Relaxed structures: Ti3Co3NiPtAl2

A uniaxial stress strained Ti3Co3NiPtAl2 along [010]. Positive strain is tensile. Indices refer to the conventional cell of the ordered crystal (Cm). The atoms and the rest of the lattice relaxed, so that the only stress is the imposed one.

Ti3Co3NiPtAl2 (Cm), -1.2% uniaxial strain along [010], spin-polarized, relaxed in r2SCAN (VASP):
{"group": "Cm", "cell": {"a": 12.812, "b": 4.144, "c": 5.212, "beta": 106.66}, "sites": [["Al", "2a", 0.1969, 0, 0.2926], ["Al", "2a", 0.2953, 0.5, 0.7053], ["Co", "2a", 0.196, 0, 0.7947], ["Co", "2a", 0.3024, 0.5, 0.2054], ["Co", "2a", 0.4987, 0.5, 0.0013], ["Ni", "2a", 0.1055, 0.5, 0.3967], ["Pt", "2a", 0.3983, 0, 0.6012], ["Ti", "2a", 0.0058, 0, 0.4946], ["Ti", "2a", 0.1082, 0.5, 0.9135], ["Ti", "2a", 0.393, 0, 0.0946]]}

Ti3Co3NiPtAl2 (Cm), -1.2% uniaxial strain along [010], spin-polarized, relaxed in PBEsol (VASP):
{"group": "Cm", "cell": {"a": 12.689, "b": 4.067, "c": 5.192, "beta": 107.11}, "sites": [["Al", "2a", 0.1971, 0, 0.2961], ["Al", "2a", 0.2934, 0.5, 0.7038], ["Co", "2a", 0.191, 0, 0.8086], ["Co", "2a", 0.3063, 0.5, 0.2013], ["Co", "2a", 0.4967, 0.5, 0.0002], ["Ni", "2a", 0.1064, 0.5, 0.386], ["Pt", "2a", 0.3979, 0, 0.6024], ["Ti", "2a", 0.0085, 0, 0.493], ["Ti", "2a", 0.1084, 0.5, 0.9123], ["Ti", "2a", 0.3944, 0, 0.0963]]}

Ti3Co3NiPtAl2 (Cm), -2.4% uniaxial strain along [010], spin-polarized, relaxed in r2SCAN (VASP):
{"group": "Cm", "cell": {"a": 12.93, "b": 4.094, "c": 5.222, "beta": 107.31}, "sites": [["Al", "2a", 0.1972, 0, 0.2934], ["Al", "2a", 0.2947, 0.5, 0.7047], ["Co", "2a", 0.196, 0, 0.7966], ["Co", "2a", 0.3025, 0.5, 0.2038], ["Co", "2a", 0.4987, 0.5, 0.0012], ["Ni", "2a", 0.1069, 0.5, 0.3941], ["Pt", "2a", 0.3969, 0, 0.6028], ["Ti", "2a", 0.006, 0, 0.4949], ["Ti", "2a", 0.1079, 0.5, 0.9117], ["Ti", "2a", 0.3933, 0, 0.0969]]}

Ti3Co3NiPtAl2 (Cm), -2.4% uniaxial strain along [010], spin-polarized, relaxed in PBEsol (VASP):
{"group": "Cm", "cell": {"a": 12.792, "b": 4.018, "c": 5.206, "beta": 107.58}, "sites": [["Al", "2a", 0.1975, 0, 0.2959], ["Al", "2a", 0.2928, 0.5, 0.7045], ["Co", "2a", 0.1914, 0, 0.8089], ["Co", "2a", 0.3058, 0.5, 0.202], ["Co", "2a", 0.4966, 0.5, 0.0005], ["Ni", "2a", 0.1066, 0.5, 0.384], ["Pt", "2a", 0.3976, 0, 0.603], ["Ti", "2a", 0.0091, 0, 0.4928], ["Ti", "2a", 0.1079, 0.5, 0.9111], ["Ti", "2a", 0.3946, 0, 0.0972]]}

Ti3Co3NiPtAl2 (Cm), -3.6% uniaxial strain along [010], spin-polarized, relaxed in r2SCAN (VASP):
{"group": "Cm", "cell": {"a": 13.037, "b": 4.043, "c": 5.232, "beta": 107.79}, "sites": [["Al", "2a", 0.1976, 0, 0.2945], ["Al", "2a", 0.2941, 0.5, 0.7041], ["Co", "2a", 0.1959, 0, 0.7979], ["Co", "2a", 0.3022, 0.5, 0.2027], ["Co", "2a", 0.4986, 0.5, 0.0013], ["Ni", "2a", 0.1077, 0.5, 0.3932], ["Pt", "2a", 0.3964, 0, 0.6035], ["Ti", "2a", 0.0064, 0, 0.4942], ["Ti", "2a", 0.1078, 0.5, 0.9109], ["Ti", "2a", 0.3933, 0, 0.0976]]}

Ti3Co3NiPtAl2 (Cm), -3.6% uniaxial strain along [010], spin-polarized, relaxed in PBEsol (VASP):
{"group": "Cm", "cell": {"a": 12.926, "b": 3.969, "c": 5.22, "beta": 108.2}, "sites": [["Al", "2a", 0.1979, 0, 0.2956], ["Al", "2a", 0.2922, 0.5, 0.7054], ["Co", "2a", 0.1921, 0, 0.8085], ["Co", "2a", 0.3049, 0.5, 0.2031], ["Co", "2a", 0.4966, 0.5, 0.001], ["Ni", "2a", 0.1069, 0.5, 0.3824], ["Pt", "2a", 0.3974, 0, 0.6039], ["Ti", "2a", 0.0096, 0, 0.4924], ["Ti", "2a", 0.1075, 0.5, 0.9095], ["Ti", "2a", 0.3948, 0, 0.0982]]}

Ti3Co3NiPtAl2 (Cm), -3.6% uniaxial strain along [010], other dimensions held, spin-polarized, relaxed in r2SCAN (VASP):
{"group": "Cm", "cell": {"a": 12.648, "b": 4.043, "c": 5.215, "beta": 105.79}, "sites": [["Al", "2a", 0.197, 0, 0.2916], ["Al", "2a", 0.2947, 0.5, 0.706], ["Co", "2a", 0.196, 0, 0.7946], ["Co", "2a", 0.3022, 0.5, 0.2056], ["Co", "2a", 0.4986, 0.5, 0.9999], ["Ni", "2a", 0.1073, 0.5, 0.3989], ["Pt", "2a", 0.3969, 0, 0.6003], ["Ti", "2a", 0.0065, 0, 0.4939], ["Ti", "2a", 0.1077, 0.5, 0.9142], ["Ti", "2a", 0.3931, 0, 0.095]]}

Ti3Co3NiPtAl2 (Cm), -3.6% uniaxial strain along [010], other dimensions held, spin-polarized, relaxed in PBEsol (VASP):
{"group": "Cm", "cell": {"a": 12.59, "b": 3.969, "c": 5.176, "beta": 106.68}, "sites": [["Al", "2a", 0.1975, 0, 0.2942], ["Al", "2a", 0.2928, 0.5, 0.7059], ["Co", "2a", 0.1917, 0, 0.8072], ["Co", "2a", 0.3054, 0.5, 0.2023], ["Co", "2a", 0.4962, 0.5, 0.9968], ["Ni", "2a", 0.1086, 0.5, 0.3919], ["Pt", "2a", 0.3967, 0, 0.601], ["Ti", "2a", 0.0091, 0, 0.4914], ["Ti", "2a", 0.1071, 0.5, 0.9123], ["Ti", "2a", 0.395, 0, 0.0968]]}
